Relaxed structures: SiO2

Films of SiO2 with (100) faces were cut to different thicknesses. Each has the bulk's composition, and bare surfaces. The in-plane lattice was held at the bulk's, and all atoms relaxed.

The (100) surface of SiO2 (P42/mnm), 12.6 Å film, relaxed in r2SCAN (VASP):
18
Lattice="4.1834 0 0 0 2.6729 0 0 0 25.1133" pbc="T T F"
O 3.578 1.336 6.432
Si 4.054 0 7.339
O 0.897 1.336 8.081
O 2.916 0 8.63
Si 2.054 1.336 9.411
O 1.244 0 10.219
O 3.333 1.336 10.704
Si 4.15 0 11.509
O 0.783 1.336 12.316
O 2.875 0 12.797
Si 2.058 1.336 13.604
O 1.242 0 14.41
O 3.335 1.336 14.895
Si 4.146 0 15.702
O 0.824 1.336 16.483
O 2.988 0 17.032
Si 1.962 1.336 17.775
O 1.486 0 18.681
